Relaxed structures: WMoTe4

The amount of Sb in WMoTe4 was varied, by putting it in place of one Te atom (site 4 of 4) in cells of 24 and 12 atoms. In each cell the atoms and the lattice relaxed.

WMoTe4 (P21/m), relaxed in PBE+D3(BJ) (VASP):
{"group": "P2_1/m", "cell": {"a": 6.297, "b": 3.484, "c": 13.408, "beta": 93.51}, "sites": [["Mo", "2e", 0.1817, 0.25, 0.0081], ["Te", "2e", 0.0579, 0.25, 0.3929], ["Te", "2e", 0.0938, 0.75, 0.1543], ["Te", "2e", 0.4131, 0.75, 0.894], ["Te", "2e", 0.4394, 0.25, 0.6561], ["W", "2e", 0.3232, 0.75, 0.5073]]}

Sb substituting for Te (site 4 of 4) in WMoTe4 (P21/m), 6.25% Sb, relaxed in PBE+D3(BJ) (VASP):
24
Lattice="0 -6.9606 0 6.3398 -3.4803 0.0348 -0.8625 3.4803 13.1957" pbc="T T T"
Mo 1.143 -6.091 0.141
Mo 1.139 -2.61 0.151
Te 3.623 -6.091 1.437
Te 3.618 -2.61 1.442
Te 0.437 -4.367 2.099
Te 0.437 -0.854 2.099
Te 3.265 -4.355 4.513
Te 3.265 -0.866 4.513
Te 0.045 -2.61 5.167
Sb 0.003 0.87 5.173
W 3.872 -6.091 6.502
W 3.843 -2.61 6.488
W 1.632 -4.365 6.692
W 1.632 -0.856 6.692
Te 5.458 -7.849 7.988
Te 5.458 -4.332 7.988
Te 2.237 -6.091 8.69
Te 2.215 -2.61 8.681
Te 5.032 -6.091 11.185
Te 5.028 -2.61 11.194
Te 1.844 -4.353 11.828
Te 1.844 -0.867 11.828
Mo 4.328 -4.356 13.139
Mo 4.328 -0.865 13.139

Sb substituting for Te (site 4 of 4) in WMoTe4 (P21/m), 12.5% Sb, relaxed in PBE+D3(BJ) (VASP):
12
Lattice="0 -3.4647 0 -6.3824 0 -0.0388 0.8545 0 -13.094" pbc="T T T"
Mo -4.372 -2.599 -12.981
Te -1.883 -2.599 -11.695
Te -5.093 -0.866 -11.017
Te -2.237 -0.866 -8.668
Sb -5.521 -2.599 -8.015
W -1.658 -2.599 -6.689
W -3.87 -0.866 -6.491
Te -0.016 -0.866 -5.247
Te -3.283 -2.599 -4.495
Te -0.435 -2.599 -2.033
Te -3.649 -0.866 -1.386
Mo -1.149 -0.866 -0.081
